Relaxed structures: KReO4

In KReO4, one K atom in 4 was replaced by Sr or Cs. All runs used one cell of 24 atoms, in which the atoms and the lattice relaxed.

KReO4 (C2/c), relaxed in r2SCAN (VASP):
{"group": "C2/c", "cell": {"a": 8.056, "b": 12.52, "c": 5.697, "beta": 134.99}, "sites": [["K", "4e", 0, 0.125, 0.75], ["O", "8f", 0.1258, 0.2958, 0.158], ["O", "8f", 0.2178, 0.4542, 0.5935], ["Re", "4e", 0, 0.375, 0.25]]}

KReO4 (C2/c), relaxed in PBEsol (Quantum ESPRESSO):
{"group": "C2/c", "cell": {"a": 8.052, "b": 12.453, "c": 5.694, "beta": 134.99}, "sites": [["K", "4e", 0, 0.125, 0.75], ["O", "8f", 0.126, 0.2954, 0.1587], ["O", "8f", 0.2173, 0.4545, 0.5933], ["Re", "4e", 0, 0.375, 0.25]]}

KReO4 (C2/c), relaxed in LDA (SIESTA):
{"group": "C2/c", "cell": {"a": 7.807, "b": 12.036, "c": 5.521, "beta": 134.99}, "sites": [["K", "4e", 0, 0.125, 0.75], ["O", "8f", 0.1364, 0.293, 0.6062], ["O", "8f", 0.2199, 0.4572, 0.3334], ["Re", "4e", 0, 0.3751, 0.25]]}

Sr substituting for K in KReO4 (C2/c), 1 in 4, spin-polarized, relaxed in r2SCAN (VASP):
24
Lattice="-2.8057 -2.8015 -6.1589 2.8057 2.8015 -6.1589 5.6139 -5.6056 0" pbc="T T T"
O 4.038 -4.828 -10.254
O 1.522 -0.795 -10.126
K 5.613 -2.803 -9.226
Re 2.806 -0.001 -9.203
O 3.621 -6.891 -8.366
O 1.994 -4.318 -8.366
O 3.567 -1.227 -8.216
O 2.045 1.225 -8.216
O 0.708 -1.342 -7.185
O 4.917 -4.42 -7.097
K 2.776 -8.36 -6.166
Re -0.05 -5.53 -6.156
K 2.839 -2.85 -6.166
Re 0.051 -0.074 -6.156
O 4.432 -6.4 -5.157
O 1.183 -4.81 -5.157
O 4.269 -0.619 -5.182
O 1.344 0.617 -5.182
O 4.382 -3.581 -4.095
O 1.285 -2.008 -3.967
Re 5.613 -2.803 -3.12
Sr 2.806 -0.001 -3.088
O 2.099 -1.461 -1.026
O 3.503 -3.988 -0.938

Sr substituting for K in KReO4 (C2/c), 1 in 4, spin-polarized, relaxed in PBEsol (Quantum ESPRESSO):
24
Lattice="-2.7934 -2.7903 -6.1174 2.7934 2.7903 -6.1174 5.594 -5.5876 0" pbc="T T T"
O 4.021 -4.806 -10.191
O 1.517 -0.801 -10.056
K 5.592 -2.796 -9.164
Re 2.795 -0.002 -9.14
O 3.614 -6.862 -8.31
O 1.984 -4.309 -8.31
O 3.56 -1.221 -8.157
O 2.03 1.218 -8.157
O 4.892 -4.411 -7.05
O 0.71 -1.343 -7.148
K 2.77 -8.335 -6.125
Re -0.05 -5.504 -6.114
K 2.828 -2.836 -6.125
Re 0.054 -0.08 -6.114
O 4.422 -6.396 -5.115
O 1.176 -4.776 -5.115
O 4.247 -0.616 -5.14
O 1.343 0.613 -5.14
O 4.37 -3.575 -4.073
O 1.28 -1.993 -3.939
Re 5.592 -2.796 -3.102
Sr 2.795 -0.002 -3.072
O 2.087 -1.451 -1.03
O 3.499 -3.97 -0.933

Sr substituting for K in KReO4 (C2/c), 1 in 4, spin-polarized, relaxed in LDA (SIESTA) (doubtful):
24
Lattice="-2.7333 -2.7299 -5.9314 2.7333 2.7299 -5.9314 5.4716 -5.4647 0" pbc="T T T"
O 3.94 -4.668 -9.894
O 1.467 -0.815 -9.798
K 5.47 -2.734 -8.882
Re 2.735 -0.001 -8.886
O 3.562 -6.723 -8.009
O 1.913 -4.203 -8.009
O 3.516 -1.204 -7.9
O 1.953 1.202 -7.9
O 4.716 -4.312 -6.884
O 0.742 -1.309 -6.941
K 2.718 -8.156 -5.936
Re -0.039 -5.402 -5.927
K 2.756 -2.771 -5.936
Re 0.041 -0.06 -5.927
O 4.162 -0.688 -4.966
O 1.307 0.686 -4.966
O 4.317 -6.286 -4.918
O 1.157 -4.641 -4.918
O 4.268 -3.529 -3.963
O 1.269 -1.918 -3.867
Re 5.47 -2.734 -2.989
Sr 2.735 -0.001 -2.978
O 3.492 -3.885 -0.953
O 1.994 -1.423 -1.009

Cs substituting for K in KReO4 (C2/c), 1 in 4, relaxed in r2SCAN (VASP):
24
Lattice="-2.9087 -2.9165 -6.3963 2.9087 2.9165 -6.3963 5.8377 -5.8533 0" pbc="T T T"
O 1.642 -0.631 -10.672
O 4.194 -5.176 -10.508
Cs 0.005 -2.922 -9.58
Re 2.924 -5.848 -9.52
O 3.549 -1.295 -8.673
O 2.279 1.285 -8.673
O 3.591 -7.101 -8.509
O 2.257 -4.596 -8.509
O 5.089 -4.563 -7.459
O 0.764 -1.145 -7.315
Re 5.801 -5.753 -6.401
K 2.932 -2.94 -6.398
Re 5.864 -0.111 -6.401
O 4.562 -6.472 -5.408
O 1.286 -5.224 -5.408
O 4.671 -0.905 -5.413
O 1.156 0.895 -5.413
O 1.277 -2.295 -4.276
O 4.562 -3.604 -4.111
Re 0.005 -2.922 -3.264
K 2.924 -5.848 -3.221
O 3.667 -4.217 -1.063
O 2.155 -1.782 -0.918
K 5.825 -5.84 -0.002

Cs substituting for K in KReO4 (C2/c), 1 in 4, relaxed in PBEsol (Quantum ESPRESSO):
24
Lattice="-2.9009 -2.9094 -6.3604 2.9009 2.9094 -6.3604 5.8241 -5.8412 0" pbc="T T T"
O 1.638 -0.64 -10.608
O 4.181 -5.16 -10.458
Re 2.918 -5.836 -9.47
Cs 0.006 -2.915 -9.529
O 3.548 -1.288 -8.615
O 2.265 1.277 -8.615
O 3.59 -7.086 -8.465
O 2.245 -4.585 -8.465
O 5.076 -4.557 -7.416
O 0.751 -1.153 -7.286
Re 5.789 -5.748 -6.365
K 2.926 -2.934 -6.361
Re 5.848 -0.104 -6.365
O 4.555 -6.463 -5.369
O 1.281 -5.208 -5.369
O 4.648 -0.89 -5.384
O 1.165 0.879 -5.384
O 1.274 -2.28 -4.248
O 4.555 -3.602 -4.097
K 2.918 -5.836 -3.2
Re 0.006 -2.915 -3.241
O 3.66 -4.205 -1.055
O 2.161 -1.768 -0.925
K 5.81 -5.827 -0.001

Cs substituting for K in KReO4 (C2/c), 1 in 4, relaxed in LDA (SIESTA):
24
Lattice="-2.8158 -2.8291 -6.1125 2.8158 2.8291 -6.1125 5.6554 -5.6821 0" pbc="T T T"
O 1.584 -0.678 -10.238
O 4.082 -4.962 -10.084
Cs 0.006 -2.835 -9.151
Re 2.834 -5.676 -9.107
O 3.504 -1.273 -8.249
O 2.139 1.261 -8.249
O 3.542 -6.895 -8.093
O 2.125 -4.457 -8.093
O 4.866 -4.418 -7.167
O 0.82 -1.1 -7.03
Re 5.613 -5.585 -6.117
K 2.85 -2.848 -6.115
K 8.449 -2.846 -6.115
Re 5.686 -0.109 -6.117
O 4.403 -6.362 -5.142
O 1.265 -4.991 -5.142
O 4.539 -0.943 -5.119
O 1.105 0.931 -5.119
O 1.244 -2.163 -4.125
O 4.401 -3.561 -3.971
K 2.834 -5.676 -3.076
Re 0.006 -2.835 -3.112
O 3.617 -4.105 -1.054
O 2.008 -1.741 -0.917
